Relaxed structures: PbMgS2

In PbMgS2, every Mg atom was replaced by Zn or Ge. Each began in the structure of PbMgS2, and the atoms and the lattice relaxed within its symmetry.

PbMgS2 (R-3m), relaxed in LDA (Quantum ESPRESSO):
{"group": "R-3m", "cell": {"a": 3.859, "c": 19.416}, "sites": [["Mg", "3a", 0, 0, 0], ["Pb", "3b", 0, 0, 0.5], ["S", "6c", 0, 0, 0.2625]]}

PbZnS2 (R-3m), unstable to distortion according to a learned potential, relaxed in HSE06 (our DFT code):
{"group": "R-3m", "cell": {"a": 3.873, "c": 19.451}, "sites": [["Pb", "3b", 0, 0, 0.5], ["S", "6c", 0, 0, 0.2645], ["Zn", "3a", 0, 0, 0]]}

PbZnS2 (R-3m), unstable to distortion according to a learned potential, relaxed in r2SCAN (our DFT code):
{"group": "R-3m", "cell": {"a": 3.859, "c": 19.533}, "sites": [["Pb", "3a", 0, 0, 0], ["S", "6c", 0, 0, 0.2349], ["Zn", "3b", 0, 0, 0.5]]}

PbZnS2 (R-3m), unstable to distortion according to a learned potential, relaxed in LDA (Quantum ESPRESSO):
{"group": "R-3m", "cell": {"a": 3.777, "c": 19.114}, "sites": [["Pb", "3a", 0, 0, 0], ["S", "6c", 0, 0, 0.2344], ["Zn", "3b", 0, 0, 0.5]]}

PbGeS2 (R-3m), unstable to distortion according to a learned potential, relaxed in HSE06 (our DFT code):
{"group": "R-3m", "cell": {"a": 4.008, "c": 19.843}, "sites": [["Ge", "3b", 0, 0, 0.5], ["Pb", "3a", 0, 0, 0], ["S", "6c", 0, 0, 0.2411]]}

PbGeS2 (R-3m), unstable to distortion according to a learned potential, relaxed in PBEsol (our DFT code):
{"group": "R-3m", "cell": {"a": 3.957, "c": 19.67}, "sites": [["Ge", "3a", 0, 0, 0], ["Pb", "3b", 0, 0, 0.5], ["S", "6c", 0, 0, 0.2595]]}

PbGeS2 (R-3m), unstable to distortion according to a learned potential, relaxed in r2SCAN (our DFT code):
{"group": "R-3m", "cell": {"a": 4.009, "c": 19.877}, "sites": [["Ge", "3a", 0, 0, 0], ["Pb", "3b", 0, 0, 0.5], ["S", "6c", 0, 0, 0.259]]}

PbGeS2 (R-3m), unstable to distortion according to a learned potential, relaxed in LDA (Quantum ESPRESSO):
{"group": "R-3m", "cell": {"a": 3.917, "c": 19.494}, "sites": [["Ge", "3a", 0, 0, 0], ["Pb", "3b", 0, 0, 0.5], ["S", "6c", 0, 0, 0.2595]]}
